SrFeHgGa2 (P4/mmm)

SrFeHgGa2 was modelled from SrCoZnGa2 (P4/mmm) by replacing Zn by Hg, then replacing Co by Fe.

Method
VASP relaxed the cell in r2SCAN, with PBE PAW potentials (Fe, Ga_d, Sr_sv, Hg), a 500 eV cutoff, Gaussian smearing of 0.1 eV. That geometry also served for PBEsol+SOC (VASP). A copy was also relaxed with PBEsol (VASP) and the machine-learned potential SevenNet-0.

Computing times, on virtual CPUs of a shared Intel Xeon server
Method | k-points | One run
r2SCAN (VASP) | 8×8×7 | not given
PBEsol (VASP) | 8×8×7 | not given
PBEsol+SOC (VASP) | 8×8×7 | not given
rSCAN (GPAW) | 8×8×7 | 2.9 min on 2 CPUs
SevenNet-0 | n/a | under 1 s on 1 CPU
PBEsol+DMFT (w2dynamics) | 10×10×8 | not given
One run is the wall time to compute the 5-atom cell from scratch, at fixed geometry with those k-points, plus any analysis of its bands, orbitals and charges, which differs between methods. DMFT's k-points and times are for primitive cells, which can have fewer atoms, and one run covers its bands and all the iterations of its loop.

The properties listed below are for a state without spin. A further run found that under PBEsol a magnetic state lies lower, so the missing moment comes from the set-up and isn't that functional's prediction. Bulk SrFeHgGa2 was computed without spin, since parallel spins gain little or nothing in it. At its relaxed geometry under PBEsol, an antiparallel start keeps its moments and ends about 70 meV per magnetic atom lower, so the moment, gap and stability given are not the ground state's. Optical values are for the mean permittivity over polarisations, from direct transitions, broadened by 0.1 eV or more, and lack excitons, local fields and phonons. They have a k-mesh of their own (14×14×12), which can leave them a few per cent off. Free electrons have Gaussian fillings of 0.2 eV here, and an assumed damping of 0.1 eV. In tests on known metals, the reflectance of orange or red light was typically 5 points off, but up to 30 in coloured ones such as copper and gold. In tests on known crystals, the index and extinction at 193 nm were typically 0.1 off, and at times 0.6. The density of states is a broadened average over interpolated bands, and can be 20% or more from the value at the Fermi level itself.

Properties
Formation energy (eV/atom): r2SCAN gives −0.160, PBEsol gives −0.268, SevenNet-0 gives −0.234
Volume per atom (Å³): r2SCAN gives 21.61, PBEsol gives 21.20, SevenNet-0 gives 22.10
Reflectance at 589 nm (%): r2SCAN gives 49.4, PBEsol gives 51.5
Refractive index at 589 nm: r2SCAN gives 4.48, PBEsol gives 4.30
Extinction coefficient at 193 nm: r2SCAN gives 1.98, PBEsol gives 1.87
Bulk modulus (GPa): SevenNet-0 gives 57
Density of states at E_F (states/eV per atom): r2SCAN gives 0.36, PBEsol gives 0.46, PBEsol+SOC gives 0.45

It has no band gap in r2SCAN, and the states at the Fermi level are mainly Fe d. Dynamical mean-field theory (PBEsol+DMFT in w2dynamics; U = 6.6 eV and J = 0.82 eV on Fe d) describes the paramagnet at 600 K. Such results depend on U and J. The paramagnet is a Fermi liquid. It has a mass enhancement of 1.4 and no large unscreened d moment.

Stability
At 0 K, SevenNet-0 finds it unstable, with imaginary vibration at the zone centre (down to 46i cm⁻¹).

Structure
{"space_group": "P4/mmm (No. 123)", "abc_angstrom": [4.605, 4.605, 5.093], "angles": [90, 90, 90], "sites": [["Fe", "1d", 0.5, 0.5, 0.5], ["Hg", "1c", 0.5, 0.5, 0], ["Ga", "2e", 0, 0.5, 0.5], ["Sr", "1a", 0, 0, 0]]}